Computed properties of WV2SnS8 (P2/m)

WV2SnS8 was built from TiV2SnS8 (P2/m; itself made from SnS2 by substitution) by replacing Ti by W.

Method
Our DFT code relaxed the cell in rVV10, with our DFT code's soft PAW datasets, plane waves to 420 eV, Gaussian smearing of 0.1 eV. That geometry also served for the hybrid HISS (our DFT code).

Computing times, on virtual CPUs of a shared AMD EPYC server
Method | k-points | One run
rVV10 (our DFT code) | 5×9×3 | 82 s on 1 CPU
r2SCAN+D3(BJ) (our DFT code) | 5×9×3 | 1.8 min on 1 CPU
HISS (our DFT code) | 3×5×2 | 5.4 min on 2 CPUs
HSE06+D3(BJ) (our DFT code) | 5×9×3 | 1.7 min on 8 CPUs
PBEsol+DMFT (w2dynamics) | 10×6×4 | not given
One run is the wall time to compute the 12-atom cell from scratch, at fixed geometry with those k-points, plus any analysis of its bands, orbitals and charges, which differs between methods. DMFT's k-points and times are for primitive cells, which can have fewer atoms, and one run covers its bands and all the iterations of its loop.

A machine-learned potential finds that this structure, once disturbed, distorts and gains at least 15 meV per atom. The formation energy's elemental references include the S8 molecule. HISS is a doubly range-separated hybrid on PBE, with exact exchange only at middle range. Bulk WV2SnS8 was computed with parallel spins. At its relaxed geometry under rVV10, the lower of two antiparallel starts ends within 15 meV per magnetic atom, so the true order is left open. The geometry comes from the rVV10 functional, which tends to make lattice constants too large, by up to about 3%. A review of the runs doubts the spin moment per atom from HSE06+D3(BJ) (our DFT code), as the run may have ended in a false, metastable or unconverged electronic or spin state.

Structure
The crystal is monoclinic (P2/m). Its primitive cell in extended XYZ format, in Å:
12
Lattice="6.0521 0 0.0247 0 3.4097 0 0.0487 0 11.4788" pbc="T T T"
S 1.169 1.705 1.511
S 2.044 0 4.342
S 1.048 1.705 7.197
S 2.172 0 10.048
S 3.929 0 1.456
S 5.053 1.705 4.307
S 4.057 0 7.161
S 4.932 1.705 9.993
W 0.024 0 5.739
V 3.026 1.705 0.012
V 3.05 1.705 5.752
Sn 0 0 0

Properties
Method | Formation energy (eV/atom) | Spin moment per atom (μB) | Volume per atom (Å³) | Bulk modulus (GPa)
rVV10 | −0.689 | 0.17 | 19.74 | 42
HISS | n/a | 0.33 | n/a | n/a

It has no band gap in rVV10, and the states at the Fermi level are mainly V d and S p. BEEF-vdW in the program VASP disagrees on the volume per atom, giving 21.14 Å³. Dynamical mean-field theory (PBEsol+DMFT in w2dynamics; U = 4.9 eV and J = 0.64 eV on V d; a static U of 3 eV on S p) describes the paramagnet at 600 K. Such results depend on U and J, and some true Mott insulators stay metals. The paramagnet is a metal whose quasiparticles are damped, so its mass enhancement is rough. It has a mass enhancement of 2.1 and unscreened d moments of up to 1.4 μB.

Stability
At 0 K, rVV10 finds it unstable, with imaginary vibration at the zone centre (down to 126i cm⁻¹).